Relaxed structures: TaNbMo2P4

The amount of Cl in TaNbMo2P4 was varied, by putting it in place of one P atom (site 3 of 8) in cells of 48 and 16 atoms. In each cell the atoms and the lattice relaxed.

TaNbMo2P4 (P3m1), relaxed in r2SCAN (VASP):
{"group": "P3m1", "cell": {"a": 3.276, "c": 26.045}, "sites": [["Mo", "1a", 0, 0, 0.0019], ["Mo", "1a", 0, 0, 0.1227], ["Mo", "1a", 0, 0, 0.3733], ["Mo", "1a", 0, 0, 0.7519], ["Nb", "1a", 0, 0, 0.2482], ["Nb", "1a", 0, 0, 0.4982], ["P", "1c", "2/3", "1/3", 0.0624], ["P", "1c", "2/3", "1/3", 0.1839], ["P", "1c", "2/3", "1/3", 0.3129], ["P", "1c", "2/3", "1/3", 0.4341], ["P", "1c", "2/3", "1/3", 0.5628], ["P", "1c", "2/3", "1/3", 0.6909], ["P", "1c", "2/3", "1/3", 0.8125], ["P", "1c", "2/3", "1/3", 0.9408], ["Ta", "1a", 0, 0, 0.6271], ["Ta", "1a", 0, 0, 0.8766]]}

TaNbMo2P4 (P3m1), relaxed in BEEF-vdW (VASP):
{"group": "P3m1", "cell": {"a": 3.275, "c": 26.208}, "sites": [["Mo", "1a", 0, 0, 0.002], ["Mo", "1a", 0, 0, 0.1228], ["Mo", "1a", 0, 0, 0.3732], ["Mo", "1a", 0, 0, 0.7518], ["Nb", "1a", 0, 0, 0.2483], ["Nb", "1a", 0, 0, 0.4981], ["P", "1c", "2/3", "1/3", 0.0625], ["P", "1c", "2/3", "1/3", 0.184], ["P", "1c", "2/3", "1/3", 0.3127], ["P", "1c", "2/3", "1/3", 0.4341], ["P", "1c", "2/3", "1/3", 0.5625], ["P", "1c", "2/3", "1/3", 0.6909], ["P", "1c", "2/3", "1/3", 0.8125], ["P", "1c", "2/3", "1/3", 0.9409], ["Ta", "1a", 0, 0, 0.627], ["Ta", "1a", 0, 0, 0.8767]]}

TaNbMo2P4 (P3m1), relaxed in LDA (SIESTA):
{"group": "P3m1", "cell": {"a": 3.226, "c": 25.925}, "sites": [["Mo", "1a", 0, 0, 0.0017], ["Mo", "1a", 0, 0, 0.1227], ["Mo", "1a", 0, 0, 0.3734], ["Mo", "1a", 0, 0, 0.7519], ["Nb", "1a", 0, 0, 0.2482], ["Nb", "1a", 0, 0, 0.4984], ["P", "1c", "2/3", "1/3", 0.0622], ["P", "1c", "2/3", "1/3", 0.1839], ["P", "1c", "2/3", "1/3", 0.3127], ["P", "1c", "2/3", "1/3", 0.4343], ["P", "1c", "2/3", "1/3", 0.563], ["P", "1c", "2/3", "1/3", 0.6908], ["P", "1c", "2/3", "1/3", 0.8127], ["P", "1c", "2/3", "1/3", 0.9405], ["Ta", "1a", 0, 0, 0.6272], ["Ta", "1a", 0, 0, 0.8766]]}

Cl substituting for P (site 3 of 8) in TaNbMo2P4 (P3m1), 4.17% Cl, relaxed in r2SCAN (VASP):
{"group": "P31m", "cell": {"a": 5.674, "c": 26.097}, "sites": [["Cl", "1a", 0, 0, 0.3136], ["Mo", "3c", 0, 0.3333, 0.9976], ["Mo", "3c", 0, 0.3333, 0.8771], ["Mo", "3c", 0, 0.3334, 0.6269], ["Mo", "3c", 0, 0.3451, 0.2468], ["Nb", "3c", 0, 0.3334, 0.7517], ["Nb", "3c", 0, 0.3338, 0.5023], ["P", "1a", 0, 0, 0.0584], ["P", "1a", 0, 0, 0.1883], ["P", "1a", 0, 0, 0.4377], ["P", "1a", 0, 0, 0.5662], ["P", "1a", 0, 0, 0.6871], ["P", "1a", 0, 0, 0.816], ["P", "1a", 0, 0, 0.9372], ["P", "2b", "1/3", "2/3", 0.0584], ["P", "2b", "1/3", "2/3", 0.1863], ["P", "2b", "1/3", "2/3", 0.3095], ["P", "2b", "1/3", "2/3", 0.438], ["P", "2b", "1/3", "2/3", 0.5663], ["P", "2b", "1/3", "2/3", 0.6871], ["P", "2b", "1/3", "2/3", 0.816], ["P", "2b", "1/3", "2/3", 0.9372], ["Ta", "3c", 0, 0.3327, 0.1226], ["Ta", "3c", 0, 0.3397, 0.3743]]}

Cl substituting for P (site 3 of 8) in TaNbMo2P4 (P3m1), 4.17% Cl, relaxed in PBEsol (VASP):
{"group": "P31m", "cell": {"a": 5.615, "c": 26.059}, "sites": [["Cl", "1a", 0, 0, 0.3135], ["Mo", "3c", 0, 0.3331, 0.9976], ["Mo", "3c", 0, 0.3333, 0.8769], ["Mo", "3c", 0, 0.3333, 0.6269], ["Mo", "3c", 0, 0.3403, 0.2472], ["Nb", "3c", 0, 0.3333, 0.7517], ["Nb", "3c", 0, 0.3336, 0.5022], ["P", "1a", 0, 0, 0.0584], ["P", "1a", 0, 0, 0.188], ["P", "1a", 0, 0, 0.438], ["P", "1a", 0, 0, 0.5661], ["P", "1a", 0, 0, 0.6873], ["P", "1a", 0, 0, 0.8159], ["P", "1a", 0, 0, 0.9371], ["P", "2b", "1/3", "2/3", 0.0584], ["P", "2b", "1/3", "2/3", 0.1867], ["P", "2b", "1/3", "2/3", 0.3093], ["P", "2b", "1/3", "2/3", 0.4381], ["P", "2b", "1/3", "2/3", 0.5663], ["P", "2b", "1/3", "2/3", 0.6873], ["P", "2b", "1/3", "2/3", 0.8159], ["P", "2b", "1/3", "2/3", 0.9371], ["Ta", "3c", 0, 0.3327, 0.1227], ["Ta", "3c", 0, 0.3376, 0.374]]}

Cl substituting for P (site 3 of 8) in TaNbMo2P4 (P3m1), 4.17% Cl, relaxed in BEEF-vdW (VASP):
{"group": "P31m", "cell": {"a": 5.675, "c": 26.272}, "sites": [["Cl", "1a", 0, 0, 0.6857], ["Mo", "3c", 0, 0.6544, 0.7535], ["Mo", "3c", 0, 0.6666, 0.3729], ["Mo", "3c", 0, 0.6667, 0.1232], ["Mo", "3c", 0, 0.6667, 0.0027], ["Nb", "3c", 0, 0.6665, 0.4974], ["Nb", "3c", 0, 0.6666, 0.2483], ["P", "1a", 0, 0, 0.063], ["P", "1a", 0, 0, 0.1842], ["P", "1a", 0, 0, 0.3127], ["P", "1a", 0, 0, 0.4336], ["P", "1a", 0, 0, 0.5619], ["P", "1a", 0, 0, 0.8118], ["P", "1a", 0, 0, 0.9419], ["P", "2b", "1/3", "2/3", 0.063], ["P", "2b", "1/3", "2/3", 0.1842], ["P", "2b", "1/3", "2/3", 0.3126], ["P", "2b", "1/3", "2/3", 0.4335], ["P", "2b", "1/3", "2/3", 0.5615], ["P", "2b", "1/3", "2/3", 0.6906], ["P", "2b", "1/3", "2/3", 0.8141], ["P", "2b", "1/3", "2/3", 0.9419], ["Ta", "3c", 0, 0.6598, 0.6253], ["Ta", "3c", 0, 0.6678, 0.8777]]}

Cl substituting for P (site 3 of 8) in TaNbMo2P4 (P3m1), 12.5% Cl, relaxed in r2SCAN (VASP):
16
Lattice="3.2565 0 0 -1.6282 -2.8202 0 0 0 -28.1031" pbc="T T T"
P 1.628 -0.94 -26.97
Ta 0 0 -25.306
P 1.628 -0.94 -23.548
Mo 0 0 -22.154
Cl 1.628 -0.94 -18.495
Ta 0 0 -16.754
P 1.628 -0.94 -15.157
Nb 0 0 -13.453
P 1.628 -0.94 -11.796
Mo 0 0 -10.191
P 1.628 -0.94 -8.615
Nb 0 0 -6.92
P 1.628 -0.94 -5.239
Mo 0 0 -3.639
P 1.628 -0.94 -2.053
Mo 0 0 -0.482

Cl substituting for P (site 3 of 8) in TaNbMo2P4 (P3m1), 12.5% Cl, relaxed in PBEsol (VASP):
16
Lattice="3.2224 0 0 -1.6112 -2.7907 0 0 0 -27.828" pbc="T T T"
P 1.611 -0.93 -26.65
Ta 0 0 -24.974
P 1.611 -0.93 -23.232
Mo 0 0 -21.823
Cl 1.611 -0.93 -18.416
Ta 0 0 -16.692
P 1.611 -0.93 -15.077
Nb 0 0 -13.387
P 1.611 -0.93 -11.726
Mo 0 0 -10.127
P 1.611 -0.93 -8.546
Nb 0 0 -6.86
P 1.611 -0.93 -5.182
Mo 0 0 -3.585
P 1.611 -0.93 -2.002
Mo 0 0 -0.43

Cl substituting for P (site 3 of 8) in TaNbMo2P4 (P3m1), 12.5% Cl, relaxed in BEEF-vdW (VASP):
16
Lattice="3.258 0 0 -1.629 -2.8215 0 0 0 -28.2884" pbc="T T T"
P 1.629 -0.94 -27.159
Ta 0 0 -25.477
P 1.629 -0.94 -23.72
Mo 0 0 -22.305
Cl 1.629 -0.94 -18.623
Ta 0 0 -16.852
P 1.629 -0.94 -15.24
Nb 0 0 -13.533
P 1.629 -0.94 -11.865
Mo 0 0 -10.252
P 1.629 -0.94 -8.664
Nb 0 0 -6.965
P 1.629 -0.94 -5.277
Mo 0 0 -3.667
P 1.629 -0.94 -2.073
Mo 0 0 -0.491

Cl substituting for P (site 3 of 8) in TaNbMo2P4 (P3m1), 12.5% Cl, relaxed in LDA (SIESTA):
16
Lattice="3.207 0 0 -1.6035 -2.7774 0 0 0 -27.2507" pbc="T T T"
P 1.604 -0.926 -25.957
Ta 0 0 -24.298
P 1.604 -0.926 -22.573
Mo 0 0 -21.164
Cl 1.604 -0.926 -18.258
Ta 0 0 -16.529
P 1.604 -0.926 -14.931
Nb 0 0 -13.242
P 1.604 -0.926 -11.586
Mo 0 0 -9.99
P 1.604 -0.926 -8.411
Nb 0 0 -6.73
P 1.604 -0.926 -5.055
Mo 0 0 -3.461
P 1.604 -0.926 -1.881
Mo 0 0 -0.314
